Relaxed structures: MgLaSc2Pd4

In MgLaSc2Pd4, one Sc atom in 8 was replaced by Ti, Hf or Ta. All runs used one cell of 32 atoms, in which the atoms and the lattice relaxed.

MgLaSc2Pd4 (R-3m), relaxed in r2SCAN:
{"group": "R-3m", "cell": {"a": 4.561, "c": 26.399}, "sites": [["La", "3a", 0, 0, 0], ["Mg", "3b", 0, 0, 0.5], ["Pd", "6c", 0, 0, 0.1304], ["Pd", "6c", 0, 0, 0.3992], ["Sc", "6c", 0, 0, 0.2363]]}

MgLaSc2Pd4 (R-3m), relaxed in PBEsol:
{"group": "R-3m", "cell": {"a": 4.554, "c": 25.525}, "sites": [["La", "3a", 0, 0, 0], ["Mg", "3b", 0, 0, 0.5], ["Pd", "6c", 0, 0, 0.1288], ["Pd", "6c", 0, 0, 0.3968], ["Sc", "6c", 0, 0, 0.2378]]}

MgLaSc2Pd4 (R-3m), relaxed in HISS:
{"group": "R-3m", "cell": {"a": 4.565, "c": 26.849}, "sites": [["La", "3a", 0, 0, 0], ["Mg", "3b", 0, 0, 0.5], ["Pd", "6c", 0, 0, 0.1312], ["Pd", "6c", 0, 0, 0.4011], ["Sc", "6c", 0, 0, 0.2356]]}

MgLaSc2Pd4 (R-3m), relaxed in HSE06:
{"group": "R-3m", "cell": {"a": 4.571, "c": 26.579}, "sites": [["La", "3a", 0, 0, 0], ["Mg", "3b", 0, 0, 0.5], ["Pd", "6c", 0, 0, 0.1307], ["Pd", "6c", 0, 0, 0.4], ["Sc", "6c", 0, 0, 0.2362]]}

Ti substituting for Sc in MgLaSc2Pd4 (R-3m), 1 in 8, relaxed in r2SCAN:
{"group": "R3m", "cell": {"a": 9.071, "c": 26.52}, "sites": [["La", "3a", 0, 0, 0.0009], ["La", "9b", 0.1706, 0.3412, 0.3341], ["Mg", "3a", 0, 0, 0.4983], ["Mg", "9b", 0.1676, 0.3352, 0.834], ["Pd", "3a", 0, 0, 0.1303], ["Pd", "3a", 0, 0, 0.398], ["Pd", "3a", 0, 0, 0.5984], ["Pd", "3a", 0, 0, 0.8656], ["Pd", "9b", 0.0019, 0.5009, 0.6017], ["Pd", "9b", 0.0098, 0.5049, 0.4013], ["Pd", "9b", 0.1668, 0.3335, 0.2023], ["Pd", "9b", 0.1706, 0.3412, 0.463], ["Sc", "3a", 0, 0, 0.2379], ["Sc", "9b", 0.1671, 0.3341, 0.0965], ["Sc", "9b", 0.1677, 0.3354, 0.5689], ["Ti", "3a", 0, 0, 0.7654]]}

Ti substituting for Sc in MgLaSc2Pd4 (R-3m), 1 in 8, relaxed in PBEsol:
{"group": "R3m", "cell": {"a": 9.05, "c": 25.72}, "sites": [["La", "3a", 0, 0, 0.9989], ["La", "9b", 0.0099, 0.505, 0.9995], ["Mg", "3a", 0, 0, 0.5025], ["Mg", "9b", 0.0026, 0.5013, 0.499], ["Pd", "3a", 0, 0, 0.1327], ["Pd", "3a", 0, 0, 0.4005], ["Pd", "3a", 0, 0, 0.6054], ["Pd", "3a", 0, 0, 0.8708], ["Pd", "9b", 0.0004, 0.5002, 0.1298], ["Pd", "9b", 0.0077, 0.5038, 0.8716], ["Pd", "9b", 0.1676, 0.3352, 0.7292], ["Pd", "9b", 0.1715, 0.3431, 0.9339], ["Sc", "3a", 0, 0, 0.7601], ["Sc", "9b", 0.0012, 0.5006, 0.2385], ["Sc", "9b", 0.0022, 0.5011, 0.7632], ["Ti", "3a", 0, 0, 0.2351]]}

Ti substituting for Sc in MgLaSc2Pd4 (R-3m), 1 in 8, relaxed in HISS:
{"group": "R3m", "cell": {"a": 9.095, "c": 26.759}, "sites": [["La", "3a", 0, 0, 0.0012], ["La", "9b", 0.1706, 0.3412, 0.3344], ["Mg", "3a", 0, 0, 0.4986], ["Mg", "9b", 0.1672, 0.3344, 0.8338], ["Pd", "3a", 0, 0, 0.1305], ["Pd", "3a", 0, 0, 0.3998], ["Pd", "3a", 0, 0, 0.5975], ["Pd", "3a", 0, 0, 0.8647], ["Pd", "9b", 0.0002, 0.5001, 0.8688], ["Pd", "9b", 0.0025, 0.5012, 0.6002], ["Pd", "9b", 0.0089, 0.5044, 0.4025], ["Pd", "9b", 0.171, 0.3421, 0.4632], ["Sc", "3a", 0, 0, 0.2375], ["Sc", "9b", 0.1672, 0.3344, 0.0973], ["Sc", "9b", 0.1677, 0.3354, 0.5683], ["Ti", "3a", 0, 0, 0.7643]]}

Ti substituting for Sc in MgLaSc2Pd4 (R-3m), 1 in 8, relaxed in HSE06:
{"group": "R3m", "cell": {"a": 9.096, "c": 26.588}, "sites": [["La", "3a", 0, 0, 0.0012], ["La", "9b", 0.1708, 0.3416, 0.3343], ["Mg", "3a", 0, 0, 0.4985], ["Mg", "9b", 0.1673, 0.3347, 0.8339], ["Pd", "3a", 0, 0, 0.1305], ["Pd", "3a", 0, 0, 0.3988], ["Pd", "3a", 0, 0, 0.598], ["Pd", "3a", 0, 0, 0.8648], ["Pd", "9b", 0.0021, 0.5011, 0.6012], ["Pd", "9b", 0.009, 0.5045, 0.4018], ["Pd", "9b", 0.1667, 0.3334, 0.2024], ["Pd", "9b", 0.171, 0.342, 0.4628], ["Sc", "3a", 0, 0, 0.2382], ["Sc", "9b", 0.1672, 0.3344, 0.0967], ["Sc", "9b", 0.168, 0.336, 0.5688], ["Ti", "3a", 0, 0, 0.7642]]}

Hf substituting for Sc in MgLaSc2Pd4 (R-3m), 1 in 8, relaxed in r2SCAN:
{"group": "R3m", "cell": {"a": 9.118, "c": 26.474}, "sites": [["Hf", "3a", 0, 0, 0.2367], ["La", "3a", 0, 0, 0.9996], ["La", "9b", 0.1672, 0.3343, 0.3335], ["Mg", "3a", 0, 0, 0.4995], ["Mg", "9b", 0.002, 0.501, 0.4998], ["Pd", "3a", 0, 0, 0.1328], ["Pd", "3a", 0, 0, 0.3991], ["Pd", "3a", 0, 0, 0.5999], ["Pd", "3a", 0, 0, 0.8713], ["Pd", "9b", 0.001, 0.5005, 0.1305], ["Pd", "9b", 0.0029, 0.5015, 0.8693], ["Pd", "9b", 0.1667, 0.3334, 0.7326], ["Pd", "9b", 0.1681, 0.3362, 0.9336], ["Sc", "3a", 0, 0, 0.7647], ["Sc", "9b", 0.0009, 0.5005, 0.7634], ["Sc", "9b", 0.0014, 0.5007, 0.2362]]}

Hf substituting for Sc in MgLaSc2Pd4 (R-3m), 1 in 8, relaxed in PBEsol:
{"group": "R3m", "cell": {"a": 9.1, "c": 25.639}, "sites": [["Hf", "3a", 0, 0, 0.2384], ["La", "3a", 0, 0, 0.9996], ["La", "9b", 0.1678, 0.3355, 0.3336], ["Mg", "3a", 0, 0, 0.4992], ["Mg", "9b", 0.0019, 0.5009, 0.4999], ["Pd", "3a", 0, 0, 0.1314], ["Pd", "3a", 0, 0, 0.3963], ["Pd", "3a", 0, 0, 0.6017], ["Pd", "3a", 0, 0, 0.8729], ["Pd", "9b", 0.0002, 0.5001, 0.3971], ["Pd", "9b", 0.0012, 0.5006, 0.129], ["Pd", "9b", 0.0027, 0.5013, 0.8707], ["Pd", "9b", 0.168, 0.3359, 0.936], ["Sc", "3a", 0, 0, 0.7636], ["Sc", "9b", 0.0008, 0.5004, 0.7618], ["Sc", "9b", 0.0013, 0.5006, 0.2376]]}

Hf substituting for Sc in MgLaSc2Pd4 (R-3m), 1 in 8, relaxed in HISS:
{"group": "R3m", "cell": {"a": 9.13, "c": 26.856}, "sites": [["Hf", "3a", 0, 0, 0.7634], ["La", "3a", 0, 0, 0.0005], ["La", "9b", 0.0004, 0.5002, 0.9999], ["Mg", "3a", 0, 0, 0.5006], ["Mg", "9b", 0.1675, 0.335, 0.8336], ["Pd", "3a", 0, 0, 0.1298], ["Pd", "3a", 0, 0, 0.4018], ["Pd", "3a", 0, 0, 0.5992], ["Pd", "3a", 0, 0, 0.8663], ["Pd", "9b", 0.0002, 0.5001, 0.5991], ["Pd", "9b", 0.0018, 0.5009, 0.4015], ["Pd", "9b", 0.1671, 0.3342, 0.2022], ["Pd", "9b", 0.1683, 0.3366, 0.4645], ["Sc", "3a", 0, 0, 0.2353], ["Sc", "9b", 0.1673, 0.3346, 0.5692], ["Sc", "9b", 0.1675, 0.3351, 0.0978]]}

Hf substituting for Sc in MgLaSc2Pd4 (R-3m), 1 in 8, relaxed in HSE06:
{"group": "R3m", "cell": {"a": 9.139, "c": 26.611}, "sites": [["Hf", "3a", 0, 0, 0.2372], ["La", "3a", 0, 0, 0.9994], ["La", "9b", 0.1673, 0.3345, 0.3335], ["Mg", "3a", 0, 0, 0.4993], ["Mg", "9b", 0.0016, 0.5008, 0.4998], ["Pd", "3a", 0, 0, 0.1333], ["Pd", "3a", 0, 0, 0.3996], ["Pd", "3a", 0, 0, 0.599], ["Pd", "3a", 0, 0, 0.871], ["Pd", "9b", 0.0001, 0.5, 0.3999], ["Pd", "9b", 0.0011, 0.5005, 0.1306], ["Pd", "9b", 0.0032, 0.5016, 0.8693], ["Pd", "9b", 0.1676, 0.3353, 0.9329], ["Sc", "3a", 0, 0, 0.7647], ["Sc", "9b", 0.0014, 0.5007, 0.7635], ["Sc", "9b", 0.0017, 0.5009, 0.236]]}

Ta substituting for Sc in MgLaSc2Pd4 (R-3m), 1 in 8, relaxed in r2SCAN:
{"group": "R3m", "cell": {"a": 9.086, "c": 26.549}, "sites": [["La", "3a", 0, 0, 0.0013], ["La", "9b", 0.1694, 0.3388, 0.3338], ["Mg", "3a", 0, 0, 0.4991], ["Mg", "9b", 0.1683, 0.3366, 0.8341], ["Pd", "3a", 0, 0, 0.1285], ["Pd", "3a", 0, 0, 0.3989], ["Pd", "3a", 0, 0, 0.5989], ["Pd", "3a", 0, 0, 0.8646], ["Pd", "9b", 0.0012, 0.5006, 0.6015], ["Pd", "9b", 0.009, 0.5045, 0.4014], ["Pd", "9b", 0.1673, 0.3345, 0.2024], ["Pd", "9b", 0.1707, 0.3414, 0.4633], ["Sc", "3a", 0, 0, 0.2366], ["Sc", "9b", 0.1679, 0.3357, 0.0968], ["Sc", "9b", 0.168, 0.3359, 0.5694], ["Ta", "3a", 0, 0, 0.7643]]}

Ta substituting for Sc in MgLaSc2Pd4 (R-3m), 1 in 8, relaxed in PBEsol:
{"group": "R3m", "cell": {"a": 9.057, "c": 25.814}, "sites": [["La", "3a", 0, 0, 0.0013], ["La", "9b", 0.1698, 0.3395, 0.3335], ["Mg", "3a", 0, 0, 0.4987], ["Mg", "9b", 0.1685, 0.337, 0.8342], ["Pd", "3a", 0, 0, 0.1275], ["Pd", "3a", 0, 0, 0.3963], ["Pd", "3a", 0, 0, 0.6003], ["Pd", "3a", 0, 0, 0.8662], ["Pd", "9b", 0.0011, 0.5005, 0.6036], ["Pd", "9b", 0.0087, 0.5043, 0.3995], ["Pd", "9b", 0.1674, 0.3348, 0.2036], ["Pd", "9b", 0.1704, 0.3408, 0.4623], ["Sc", "3a", 0, 0, 0.2381], ["Sc", "9b", 0.1679, 0.3358, 0.0952], ["Sc", "9b", 0.168, 0.3359, 0.5708], ["Ta", "3a", 0, 0, 0.7634]]}

Ta substituting for Sc in MgLaSc2Pd4 (R-3m), 1 in 8, relaxed in HISS:
{"group": "R3m", "cell": {"a": 9.112, "c": 26.738}, "sites": [["La", "3a", 0, 0, 0.0018], ["La", "9b", 0.1698, 0.3395, 0.3342], ["Mg", "3a", 0, 0, 0.4995], ["Mg", "9b", 0.1678, 0.3356, 0.8339], ["Pd", "3a", 0, 0, 0.1293], ["Pd", "3a", 0, 0, 0.4005], ["Pd", "3a", 0, 0, 0.5981], ["Pd", "3a", 0, 0, 0.8628], ["Pd", "9b", 0.0016, 0.5008, 0.6002], ["Pd", "9b", 0.0069, 0.5034, 0.4028], ["Pd", "9b", 0.1672, 0.3344, 0.2024], ["Pd", "9b", 0.1713, 0.3426, 0.4631], ["Sc", "3a", 0, 0, 0.2368], ["Sc", "9b", 0.1681, 0.3363, 0.0976], ["Sc", "9b", 0.1685, 0.337, 0.5687], ["Ta", "3a", 0, 0, 0.7627]]}

Ta substituting for Sc in MgLaSc2Pd4 (R-3m), 1 in 8, relaxed in HSE06:
{"group": "R3m", "cell": {"a": 9.115, "c": 26.57}, "sites": [["La", "3a", 0, 0, 0.0018], ["La", "9b", 0.1698, 0.3395, 0.334], ["Mg", "3a", 0, 0, 0.4993], ["Mg", "9b", 0.168, 0.336, 0.834], ["Pd", "3a", 0, 0, 0.1287], ["Pd", "3a", 0, 0, 0.3995], ["Pd", "3a", 0, 0, 0.5986], ["Pd", "3a", 0, 0, 0.8637], ["Pd", "9b", 0.0013, 0.5006, 0.6011], ["Pd", "9b", 0.0077, 0.5039, 0.4019], ["Pd", "9b", 0.1673, 0.3345, 0.2026], ["Pd", "9b", 0.1711, 0.3423, 0.4629], ["Sc", "3a", 0, 0, 0.237], ["Sc", "9b", 0.1681, 0.3362, 0.097], ["Sc", "9b", 0.1684, 0.3367, 0.5692], ["Ta", "3a", 0, 0, 0.7631]]}
